Relaxed structures: Te2MoO9

Hydrostatic pressure was applied to Te2MoO9. The atoms and the lattice relaxed at each pressure.

Te2MoO9 (P-3m1), at 5 GPa, relaxed in PBE (VASP):
{"group": "P-3m1", "cell": {"a": 5.345, "c": 6.541}, "sites": [["Mo", "1a", 0, 0, 0], ["O", "3f", 0, 0.5, 0.5], ["O", "6i", 0.1664, 0.3328, 0.8343], ["Te", "2d", "1/3", "2/3", 0.6664]]}

Te2MoO9 (P-3m1), at 10 GPa, relaxed in PBE (VASP):
{"group": "P-3m1", "cell": {"a": 5.304, "c": 6.493}, "sites": [["Mo", "1a", 0, 0, 0], ["O", "3f", 0, 0.5, 0.5], ["O", "6i", 0.1665, 0.3329, 0.8341], ["Te", "2d", "1/3", "2/3", 0.6663]]}

Te2MoO9 (P-3m1), at 15 GPa, relaxed in PBE (VASP):
{"group": "P-3m1", "cell": {"a": 5.268, "c": 6.451}, "sites": [["Mo", "1a", 0, 0, 0], ["O", "3f", 0, 0.5, 0.5], ["O", "6i", 0.1665, 0.333, 0.8339], ["Te", "2d", "1/3", "2/3", 0.6661]]}
